Relaxed structures: CoNi4Al5

Films of CoNi4Al5 with (110) faces were cut to different thicknesses. Each has the bulk's composition, and bare surfaces. Indices refer to the conventional cell of the ordered crystal (P4/m). On the cubic axes of the simpler crystal in which Co and Ni aren't told apart, (110) is of the type {310}. The in-plane lattice was held at the bulk's, and all atoms relaxed.

The (110) surface of CoNi4Al5 (P4/m), 4.6 Å film, spin-polarized, relaxed in PBE:
10
Lattice="2.8734 0 0 0 9.1464 0 0 0 16.6552" pbc="T T F"
Ni 0 0.821 6.611
Al 1.437 5.566 6.62
Ni 0 7.336 7.35
Al 1.437 2.669 7.361
Al 1.437 0 8.328
Co 0 4.573 8.328
Ni 0 1.81 9.305
Al 1.437 6.478 9.294
Al 1.437 3.581 10.035
Ni 0 8.326 10.044

The (110) surface of CoNi4Al5 (P4/m), 9.1 Å film, spin-polarized, relaxed in PBE:
20
Lattice="2.8734 0 0 0 9.1464 0 0 0 21.2284" pbc="T T F"
Ni 0 0.799 6.64
Al 1.437 5.567 6.584
Al 1.437 2.652 7.316
Ni 0 7.317 7.417
Co 0 4.491 8.23
Al 1.437 9.117 8.349
Al 1.437 6.374 9.218
Ni 0 1.827 9.296
Al 1.437 3.674 10.105
Ni 0 8.218 10.179
Ni 0 5.501 11.049
Al 1.437 0.899 11.124
Ni 0 2.746 11.932
Al 1.437 7.346 12.011
Al 1.437 4.602 12.88
Co 0 0.082 12.998
Ni 0 6.402 13.811
Al 1.437 1.922 13.912
Ni 0 3.775 14.588
Al 1.437 8.152 14.644

The (110) surface of CoNi4Al5 (P4/m), 13.7 Å film, spin-polarized, relaxed in PBE:
30
Lattice="2.8734 0 0 0 9.1464 0 0 0 25.8016" pbc="T T F"
Ni 0 0.785 6.638
Al 1.437 5.576 6.579
Al 1.437 2.651 7.299
Ni 0 7.317 7.432
Co 0 4.488 8.214
Al 1.437 9.114 8.35
Al 1.437 6.36 9.224
Ni 0 1.842 9.281
Al 1.437 3.678 10.095
Ni 0 8.207 10.181
Al 1.437 0.898 11.087
Ni 0 5.485 11.082
Ni 0 2.755 11.955
Al 1.437 7.324 12.011
Co 0 0 12.901
Al 1.437 4.573 12.901
Al 1.437 1.822 13.791
Ni 0 6.392 13.847
Ni 0 3.661 14.72
Al 1.437 8.249 14.715
Ni 0 0.939 15.62
Al 1.437 5.468 15.707
Ni 0 7.305 16.52
Al 1.437 2.786 16.577
Al 1.437 0.032 17.451
Co 0 4.658 17.587
Ni 0 1.83 18.369
Al 1.437 6.496 18.503
Al 1.437 3.57 19.223
Ni 0 8.361 19.164

The (110) surface of CoNi4Al5 (P4/m), 18.3 Å film, spin-polarized, relaxed in PBE:
40
Lattice="2.8734 0 0 0 9.1464 0 0 0 30.3748" pbc="T T F"
Ni 0 0.795 6.633
Al 1.437 5.575 6.585
Al 1.437 2.657 7.306
Ni 0 7.32 7.431
Co 0 4.492 8.227
Al 1.437 9.12 8.344
Al 1.437 6.364 9.223
Ni 0 1.84 9.284
Al 1.437 3.673 10.105
Ni 0 8.216 10.171
Al 1.437 0.901 11.091
Ni 0 5.485 11.071
Ni 0 2.751 11.975
Al 1.437 7.328 11.997
Al 1.437 4.574 12.894
Co 0 9.144 12.904
Al 1.437 1.811 13.804
Ni 0 6.402 13.824
Ni 0 3.658 14.722
Al 1.437 8.243 14.712
Ni 0 0.915 15.653
Al 1.437 5.477 15.663
Al 1.437 2.762 16.571
Ni 0 7.318 16.55
Al 1.437 -0.001 17.481
Co 0 4.575 17.47
Ni 0 1.822 18.4
Al 1.437 6.391 18.378
Al 1.437 3.673 19.284
Ni 0 8.235 19.304
Ni 0 5.503 20.203
Al 1.437 0.9 20.27
Ni 0 2.733 21.091
Al 1.437 7.355 21.152
Al 1.437 4.6 22.031
Co 0 0.081 22.147
Ni 0 6.4 22.944
Al 1.437 1.916 23.069
Ni 0 3.778 23.742
Al 1.437 8.145 23.79
